Computed properties of Zr2TiTe2 (Cmcm)

This crystal was modelled from Zr3Te2 (I4/mmm) by replacing 33.3% of the Zr by Ti in an ordered pattern.

Our DFT code relaxed the cell in r2SCAN+D3(BJ), with our DFT code's soft PAW datasets, plane waves to 500 eV, Gaussian smearing of 0.1 eV. A copy was also relaxed with rVV10 (our DFT code) and BEEF-vdW (VASP).

Computing times, on virtual CPUs of a shared AMD EPYC server
Method | k-points | One run
r2SCAN+D3(BJ) (our DFT code) | 6×6×6 | 98 s on 1 CPU
rVV10 (our DFT code) | 6×6×6 | 60 s on 1 CPU
BEEF-vdW (VASP) | 6×6×6 | not given
r2SCAN+D3(BJ)-ATM (our DFT code) | 6×6×6 | 1.7 min on 1 CPU
One run is the wall time to compute the 10-atom cell from scratch, at fixed geometry with those k-points, plus any analysis of its bands, orbitals and charges, which differs between methods.

BEEF-vdW is a GGA with nonlocal correlation for dispersion forces, fitted with surface chemistry in mind. The density of states is a broadened average over interpolated bands, and can be 20% or more from the value at the Fermi level itself.

{"space_group": "Cmcm (No. 63)", "abc_angstrom": [5.174, 18.144, 5.175], "angles": [90, 90, 90], "sites": [["Zr", "4c", 0, 0.25, 0.75], ["Ti", "4c", 0, 0.155, 0.25], ["Zr", "4c", 0, 0.3466, 0.25], ["Te", "4c", 0, 0.0847, 0.75], ["Te", "4c", 0, 0.585, 0.25]]}

Property | r2SCAN+D3(BJ) | rVV10 | BEEF-vdW
Formation energy (eV/atom) | −0.751 | −0.576 | −0.615
Volume per atom (Å³) | 24.29 | 25.23 | 25.44
Bulk modulus (GPa) | n/a | 48 | n/a
Density of states within 0.4 eV of E_F (states/eV per atom) | 0.64 | 0.82 | 0.80
Shear modulus (GPa) | n/a | 30 | n/a

It has no band gap in r2SCAN+D3(BJ), and the states at the Fermi level are mainly Zr d and Ti d.

At 0 K, r2SCAN+D3(BJ) finds no imaginary vibration at the zone centre. Its r2SCAN+D3(BJ) energy of mixing from Zr3Te2 and Ti3Te2 in the I4/mmm structure is +40 meV/atom.